Relaxed structures: Ga5NP4

In Ga5NP4, a fraction x of the Ga atoms was replaced by Al. Every composition used one cell of 10 atoms with 5 of these sites, and the atoms and the lattice relaxed.

AlGa4NP4 (Cm), relaxed in r2SCAN (VASP):
{"group": "Cm", "cell": {"a": 19.392, "b": 3.729, "c": 5.213, "beta": 105.4}, "sites": [["Al", "2a", 0.4168, 0.5, 0.8945], ["Ga", "2a", 0.085, 0, 0.0689], ["Ga", "2a", 0.2009, 0.5, 0.6856], ["Ga", "2a", 0.2991, 0, 0.2837], ["Ga", "2a", 0.4993, 0, 0.5554], ["N", "2a", 0.4986, 0.5, 0.761], ["P", "2a", 0.0935, 0.5, 0.3482], ["P", "2a", 0.1934, 0, 0.9411], ["P", "2a", 0.3068, 0.5, 0.5551], ["P", "2a", 0.4065, 0, 0.1566]]}

AlGa4NP4 (Cm), relaxed in PBEsol (Quantum ESPRESSO):
{"group": "Cm", "cell": {"a": 19.362, "b": 3.718, "c": 5.2, "beta": 105.4}, "sites": [["Al", "2a", 0.4171, 0.5, 0.8949], ["Ga", "2a", 0.0846, 0, 0.0683], ["Ga", "2a", 0.2009, 0.5, 0.6848], ["Ga", "2a", 0.299, 0, 0.2829], ["Ga", "2a", 0.4994, 0, 0.5574], ["N", "2a", 0.499, 0.5, 0.7594], ["P", "2a", 0.0933, 0.5, 0.3479], ["P", "2a", 0.1931, 0, 0.941], ["P", "2a", 0.307, 0.5, 0.5555], ["P", "2a", 0.4066, 0, 0.1579]]}

Al3Ga2NP4 (Imm2), relaxed in PBEsol (Quantum ESPRESSO):
{"group": "Imm2", "cell": {"a": 3.691, "b": 18.774, "c": 5.194}, "sites": [["Al", "2b", 0, 0.5, 0.9284], ["Al", "4d", 0, 0.2996, 0.0212], ["Ga", "4d", 0, 0.0843, 0.017], ["N", "2a", 0, 0, 0.2524], ["P", "4d", 0, 0.1924, 0.2518], ["P", "4d", 0, 0.4083, 0.2446]]}

Al4GaNP4 (Imm2), relaxed in PBEsol (Quantum ESPRESSO):
{"group": "Imm2", "cell": {"a": 3.728, "b": 18.777, "c": 5.183}, "sites": [["Al", "4d", 0, 0.0824, 0.0224], ["Al", "4d", 0, 0.2993, 0.0162], ["Ga", "2b", 0, 0.5, 0.9432], ["N", "2a", 0, 0, 0.2351], ["P", "4d", 0, 0.1923, 0.249], ["P", "4d", 0, 0.4069, 0.2482]]}
